Relaxed structures: AgP2BiSe6

Sheets with different numbers of (0001) layers were taken from layered AgP2BiSe6, stacked as in the bulk. Each sheet stands free in vacuum, and its atoms and in-plane lattice relaxed.

AgP2BiSe6 (R-3), relaxed in rev-vdW-DF2 (Quantum ESPRESSO):
{"group": "R-3", "cell": {"a": 6.693, "c": 39.796}, "sites": [["Ag", "6c", 0, 0, 0.4041], ["Bi", "6c", 0, 0, 0.0883], ["P", "6c", 0, 0, 0.2204], ["P", "6c", 0, 0, 0.2779], ["Se", "18f", 0.0065, 0.3643, 0.3708], ["Se", "18f", 0.0074, 0.6256, 0.1278]]}

A sheet of AgP2BiSe6 (R-3), 1 layer, relaxed in r2SCAN+D3(BJ) (VASP):
10
Lattice="6.6623 0 0 -3.3311 5.7697 0 0 0 16.596" pbc="T T F"
Se 0.991 2.017 6.501
Se -2.08 3.902 6.501
Se 1.088 5.619 6.501
P 0 3.846 7.184
Ag 3.331 1.923 8.061
Bi 0 0 8.412
P 0 3.846 9.452
Se -1.194 2.132 10.085
Se 2.082 3.67 10.085
Se -0.888 5.738 10.085

A sheet of AgP2BiSe6 (R-3), 1 layer, relaxed in rev-vdW-DF2 (Quantum ESPRESSO):
10
Lattice="6.675 0 0 -3.3375 5.7807 0 0 0 16.596" pbc="T T F"
Se 0.911 1.951 6.503
Se -2.103 4.016 6.503
Se 1.192 5.594 6.503
P 0 3.854 7.211
Ag 3.337 1.927 7.829
Bi 0 0 8.532
P 0 3.854 9.504
Se 2.538 0.049 10.094
Se 5.363 2.174 10.094
Se 2.111 3.558 10.094

A sheet of AgP2BiSe6 (R-3), 2 layers, relaxed in rev-vdW-DF2 (Quantum ESPRESSO):
20
Lattice="6.6806 0 0 -3.3403 5.7856 0 0 0 23.25" pbc="T T F"
Se 0.928 1.961 6.473
Se -2.106 4.001 6.473
Se 1.178 5.609 6.473
P 0 3.857 7.173
Ag 3.34 1.929 7.843
Bi 0 0 8.492
P 0 3.857 9.467
Se 2.523 0.039 10.075
Se 5.385 2.165 10.075
Se 2.113 3.581 10.075
Se 4.568 0.276 13.175
Se 1.295 1.692 13.175
Se 4.158 3.818 13.175
P 0 0 13.783
Bi 0 3.857 14.758
Ag 3.34 1.929 15.407
P 0 0 16.077
Se -0.928 1.896 16.777
Se 2.162 4.033 16.777
Se -1.234 5.641 16.777
